Relaxed structures: Pb2Sn2SeTe3

In Pb2Sn2SeTe3, every Pb atom was replaced by Zn or Cd. Each began in the structure of Pb2Sn2SeTe3, and the atoms and the lattice relaxed within its symmetry.

Pb2Sn2SeTe3 (R3m), relaxed in PBEsol (our DFT code):
{"group": "R3m", "cell": {"a": 4.44, "c": 43.513}, "sites": [["Pb", "3a", 0, 0, 0.1252], ["Pb", "3a", 0, 0, 0.8802], ["Se", "3a", 0, 0, 0.2526], ["Sn", "3a", 0, 0, 0.3724], ["Sn", "3a", 0, 0, 0.6218], ["Te", "3a", 0, 0, 0.5028], ["Te", "3a", 0, 0, 0.7476], ["Te", "3a", 0, 0, 0.9975]]}

Pb2Sn2SeTe3 (R3m), relaxed in r2SCAN (our DFT code):
{"group": "R3m", "cell": {"a": 4.5, "c": 44.09}, "sites": [["Pb", "3a", 0, 0, 0.12], ["Pb", "3a", 0, 0, 0.8749], ["Se", "3a", 0, 0, 0.7474], ["Sn", "3a", 0, 0, 0.378], ["Sn", "3a", 0, 0, 0.6276], ["Te", "3a", 0, 0, 0.0024], ["Te", "3a", 0, 0, 0.2524], ["Te", "3a", 0, 0, 0.4973]]}

Pb2Sn2SeTe3 (R3m), relaxed in rev-vdW-DF2 (CP2K):
{"group": "R3m", "cell": {"a": 4.555, "c": 44.594}, "sites": [["Pb", "3a", 0, 0, 0.1203], ["Pb", "3a", 0, 0, 0.875], ["Se", "3a", 0, 0, 0.7475], ["Sn", "3a", 0, 0, 0.3781], ["Sn", "3a", 0, 0, 0.6276], ["Te", "3a", 0, 0, 0.0023], ["Te", "3a", 0, 0, 0.252], ["Te", "3a", 0, 0, 0.4972]]}

Zn2Sn2SeTe3 (R3m), unstable to distortion according to a learned potential, relaxed in PBEsol (our DFT code):
{"group": "R3m", "cell": {"a": 4.147, "c": 40.917}, "sites": [["Se", "3a", 0, 0, 0.2408], ["Sn", "3a", 0, 0, 0.3786], ["Sn", "3a", 0, 0, 0.6161], ["Te", "3a", 0, 0, 0.5024], ["Te", "3a", 0, 0, 0.7594], ["Te", "3a", 0, 0, 0.9973], ["Zn", "3a", 0, 0, 0.1312], ["Zn", "3a", 0, 0, 0.8743]]}

Zn2Sn2SeTe3 (R3m), unstable to distortion according to a learned potential, relaxed in r2SCAN (our DFT code):
{"group": "R3m", "cell": {"a": 4.196, "c": 41.452}, "sites": [["Se", "3a", 0, 0, 0.7589], ["Sn", "3a", 0, 0, 0.3834], ["Sn", "3a", 0, 0, 0.6215], ["Te", "3a", 0, 0, 0.0028], ["Te", "3a", 0, 0, 0.2413], ["Te", "3a", 0, 0, 0.4979], ["Zn", "3a", 0, 0, 0.1254], ["Zn", "3a", 0, 0, 0.8687]]}

Zn2Sn2SeTe3 (R3m), unstable to distortion according to a learned potential, relaxed in rev-vdW-DF2 (CP2K):
{"group": "R3m", "cell": {"a": 4.257, "c": 41.794}, "sites": [["Se", "3a", 0, 0, 0.759], ["Sn", "3a", 0, 0, 0.3838], ["Sn", "3a", 0, 0, 0.6216], ["Te", "3a", 0, 0, 0.0025], ["Te", "3a", 0, 0, 0.2405], ["Te", "3a", 0, 0, 0.4974], ["Zn", "3a", 0, 0, 0.1258], ["Zn", "3a", 0, 0, 0.8694]]}

Cd2Sn2SeTe3 (R3m), unstable to distortion according to a learned potential, relaxed in PBEsol (our DFT code):
{"group": "R3m", "cell": {"a": 4.292, "c": 41.655}, "sites": [["Cd", "3a", 0, 0, 0.1232], ["Cd", "3a", 0, 0, 0.871], ["Se", "3a", 0, 0, 0.7544], ["Sn", "3a", 0, 0, 0.3815], ["Sn", "3a", 0, 0, 0.6238], ["Te", "3a", 0, 0, 0.0028], ["Te", "3a", 0, 0, 0.2457], ["Te", "3a", 0, 0, 0.4976]]}

Cd2Sn2SeTe3 (R3m), unstable to distortion according to a learned potential, relaxed in r2SCAN (our DFT code):
{"group": "R3m", "cell": {"a": 4.344, "c": 42.273}, "sites": [["Cd", "3a", 0, 0, 0.1229], ["Cd", "3a", 0, 0, 0.871], ["Se", "3a", 0, 0, 0.7544], ["Sn", "3a", 0, 0, 0.381], ["Sn", "3a", 0, 0, 0.6239], ["Te", "3a", 0, 0, 0.0029], ["Te", "3a", 0, 0, 0.2462], ["Te", "3a", 0, 0, 0.4977]]}

Cd2Sn2SeTe3 (R3m), unstable to distortion according to a learned potential, relaxed in rev-vdW-DF2 (CP2K):
{"group": "R3m", "cell": {"a": 4.39, "c": 42.679}, "sites": [["Cd", "3a", 0, 0, 0.1291], ["Cd", "3a", 0, 0, 0.8766], ["Se", "3a", 0, 0, 0.245], ["Sn", "3a", 0, 0, 0.3764], ["Sn", "3a", 0, 0, 0.6188], ["Te", "3a", 0, 0, 0.5023], ["Te", "3a", 0, 0, 0.7546], ["Te", "3a", 0, 0, 0.9972]]}

Cd2Sn2SeTe3 (R3m), held on the lattice of Pb2Sn2SeTe3, relaxed in PBEsol (our DFT code):
{"group": "R3m", "cell": {"a": 4.439, "c": 43.524}, "sites": [["Cd", "3a", 0, 0, 0.1331], ["Cd", "3a", 0, 0, 0.8811], ["Se", "3a", 0, 0, 0.2417], ["Sn", "3a", 0, 0, 0.378], ["Sn", "3a", 0, 0, 0.6208], ["Te", "3a", 0, 0, 0.4995], ["Te", "3a", 0, 0, 0.7513], ["Te", "3a", 0, 0, 0.9944]]}

Cd2Sn2SeTe3 (R3m), held on the lattice of Pb2Sn2SeTe3, relaxed in r2SCAN (our DFT code):
{"group": "R3m", "cell": {"a": 4.494, "c": 44.434}, "sites": [["Cd", "3a", 0, 0, 0.1363], ["Cd", "3a", 0, 0, 0.8853], ["Se", "3a", 0, 0, 0.2385], ["Sn", "3a", 0, 0, 0.3792], ["Sn", "3a", 0, 0, 0.6229], ["Te", "3a", 0, 0, 0.4965], ["Te", "3a", 0, 0, 0.7487], ["Te", "3a", 0, 0, 0.9927]]}

Cd2Sn2SeTe3 (R3m), held on the lattice of Pb2Sn2SeTe3, relaxed in rev-vdW-DF2 (CP2K):
{"group": "R3m", "cell": {"a": 4.549, "c": 44.908}, "sites": [["Cd", "3a", 0, 0, 0.1356], ["Cd", "3a", 0, 0, 0.8836], ["Se", "3a", 0, 0, 0.2385], ["Sn", "3a", 0, 0, 0.3796], ["Sn", "3a", 0, 0, 0.6225], ["Te", "3a", 0, 0, 0.4972], ["Te", "3a", 0, 0, 0.7501], ["Te", "3a", 0, 0, 0.9929]]}
